Relaxed structures: Nb2Mo3

The outermost plane of Mo on both faces of a (100) film of Nb2Mo3 was replaced by Ta, W or Re. The film has 10 atoms in its cell. They relaxed, at the in-plane lattice that an earlier step gave it.

A (100) film of Nb2Mo3, about 13 Å thick ({211} on the underlying cubic axes), relaxed in PBE (VASP):
10
Lattice="4.5315 0 0 0 2.7958 0 0 0 24.8094" pbc="T T F"
Mo 0 2.698 6.716
Nb 2.266 0.888 7.762
Mo 0 1.868 9.12
Nb 2.266 2.767 10.452
Mo 0 0.944 11.772
Mo 2.266 1.843 13.037
Nb 0 0.019 14.357
Mo 2.266 0.919 15.69
Nb 0 1.899 17.047
Mo 2.266 0.088 18.093

A (100) film of Nb2Mo3, about 13 Å thick ({211} on the underlying cubic axes), with Ta for the outermost Mo, relaxed in PBE (VASP):
10
Lattice="4.5315 0 0 0 2.7958 0 0 0 24.3763" pbc="T T F"
Ta 0 2.59 6.375
Nb 2.266 0.984 7.559
Mo 0 1.836 8.911
Nb 2.266 2.764 10.252
Mo 0 0.927 11.549
Mo 2.266 1.86 12.828
Nb 0 0.022 14.124
Mo 2.266 0.951 15.465
Nb 0 1.802 16.817
Ta 2.266 0.197 18.001

A (100) film of Nb2Mo3, about 13 Å thick ({211} on the underlying cubic axes), with W for the outermost Mo, relaxed in PBE (VASP):
10
Lattice="4.5315 0 0 0 2.7958 0 0 0 24.3763" pbc="T T F"
W 0 2.668 6.484
Nb 2.266 0.925 7.536
Mo 0 1.869 8.897
Nb 2.266 2.774 10.242
Mo 0 0.94 11.553
Mo 2.266 1.846 12.823
Nb 0 0.012 14.134
Mo 2.266 0.917 15.479
Nb 0 1.862 16.84
W 2.266 0.118 17.892

A (100) film of Nb2Mo3, about 13 Å thick ({211} on the underlying cubic axes), with Re for the outermost Mo, relaxed in PBE (VASP):
10
Lattice="4.5315 0 0 0 2.7958 0 0 0 24.3763" pbc="T T F"
Re 0 2.698 6.54
Nb 2.266 0.893 7.498
Mo 0 1.887 8.902
Nb 2.266 2.772 10.215
Mo 0 0.952 11.563
Mo 2.266 1.835 12.813
Nb 0 0.014 14.161
Mo 2.266 0.9 15.474
Nb 0 1.894 16.878
Re 2.266 0.089 17.837
